CrTaO4 (Pmn21)

This crystal was modelled from CrNbO4 (Pmn21; itself made from MnO2 by substitution) by replacing Nb by Ta.

How was it computed?
The geometry is from PBEsol (420 eV cutoff) under symmetry constraints. Single-point runs followed with the hybrid HSEsol. Values from the machine-learned potential PET-OMat-S follow a separate relaxation.

Computing times, on virtual CPUs of a shared Intel Xeon (Granite Rapids) server
Method | k-points | One run
PBEsol | 10×3×7 | 2.5 min on 2 CPUs
r2SCAN | 10×3×7 | 4.4 min on 2 CPUs
HSEsol | 6×2×4 | 2.9 min on 8 CPUs
PET-OMat-S | n/a | under 1 s on 1 CPU
One run is the wall time to compute the 12-atom cell from scratch, at fixed geometry with those k-points, plus any analysis of its bands, orbitals and charges, which differs between methods.

Bulk CrTaO4 was computed with parallel spins. At its relaxed geometry under PBEsol, the lower of two antiparallel starts ends within 15 meV per magnetic atom, so the true order is left open.

Where are the atoms?
The crystal is orthorhombic (Pmn21). Its primitive cell in fractional coordinates:
a, b, c = 3.031, 9.915, 4.703 Å; α, β, γ = 90°, 90°, 90°
O 0.5 0.9643 0.6956
O 0 0.5346 0.2959
O 0 0.0357 0.1956
O 0.5 0.4654 0.7959
O 0.5 0.792 0.3004
O 0 0.7002 0.7225
O 0.5 0.2998 0.2225
O 0 0.208 0.8004
Cr 0.5 0.0947 0.9788
Cr 0 0.9053 0.4788
Ta 0 0.369 0.0068
Ta 0.5 0.631 0.5068

Ta has 6 O at 1.87 to 2.13 Å; Cr has 6 O at 1.86 to 2.33 Å.

What does the calculation predict?
Band gap (eV): HSEsol gives 1.99
Formation energy (eV/atom): PBEsol gives −2.354
Spin moment per atom (μB): PBEsol gives 0.50, HSEsol gives 0.50
Volume per atom (Å³): PBEsol gives 11.78, PET-OMat-S gives 12.56
Bulk modulus (GPa): PBEsol gives 82, PET-OMat-S gives 93

r2SCAN in a DFT program disagrees on the band gap, giving 0.63 eV.

What has been measured?
A sample of this composition has been made, with a cell that fits P42/mnm (quoted by Hiroi, 2015).

What is known of its stability?
At 0 K, PBEsol finds no imaginary vibration at the zone centre.